Sc6PdSi2 (P-62m)

The starting structure is a calculated one from the Open Quantum Materials Database.

The geometry is from r2SCAN (our DFT code, 500 eV cutoff) under symmetry constraints. Single-point runs followed with the hybrid HSE06 (our DFT code). Values from PBEsol (our DFT code) and the machine-learned potential SevenNet-l3i5 follow a separate relaxation.

Computing times, on virtual CPUs of a shared AMD EPYC server
Method | k-points | One run
r2SCAN (our DFT code) | 5×5×8 | 53 s on 1 CPU
r2SCAN (VASP) | 5×5×8 | not given
PBEsol (our DFT code) | 5×5×8 | 32 s on 1 CPU
r2SCAN+SOC (our DFT code) | 5×5×8 | 3.7 min on 2 CPUs
TM (VASP) | 5×5×8 | not given
MS1 (VASP) | 5×5×8 | not given
HSE06 (our DFT code) | 5×5×8 | 2.7 min on 6 CPUs
SevenNet-l3i5 | n/a | under 1 s on 1 CPU
One run is the wall time to compute the 9-atom cell from scratch, at fixed geometry with those k-points, plus any analysis of its bands, orbitals and charges, which differs between methods.

HSE06 tends to make a metal's bands too wide and its moments too large, so a GGA is often nearer to measurement. The density of states is a broadened average over interpolated bands, and can be 20% or more from the value at the Fermi level itself.

The crystal is hexagonal (P-62m). Its primitive cell in extended XYZ format, in Å:
9
Lattice="7.3421 0 0 -3.671 6.3584 0 0 0 3.95" pbc="T T T"
Si 3.671 2.119 1.975
Si 0 4.239 1.975
Sc -2.186 3.786 0
Sc 4.372 0 0
Sc 1.485 2.572 0
Sc -0.96 1.662 1.975
Sc 1.919 0 1.975
Sc 2.711 4.696 1.975
Pd 0 0 0

Property | r2SCAN | HSE06 | PBEsol | SevenNet-l3i5
Formation energy (eV/atom) | −0.622 | n/a | −0.607 | −0.627
Volume per atom (Å³) | 20.49 | n/a | 19.82 | 20.64
Bulk modulus (GPa) | n/a | n/a | 87 | 89
Density of states at E_F (states/eV per atom) | 1.43 | 0.96 | 1.57 | n/a
Shear modulus (GPa) | n/a | n/a | 34 | 25
Debye temperature from elasticity (K) | n/a | n/a | 358 | 314
Highest phonon at Γ (cm⁻¹) | n/a | n/a | 299 | 242

It has no band gap in r2SCAN, and the states at the Fermi level are mainly Sc d. It has none in HSE06 either.

At 0 K, PBEsol finds no imaginary vibration at the zone centre.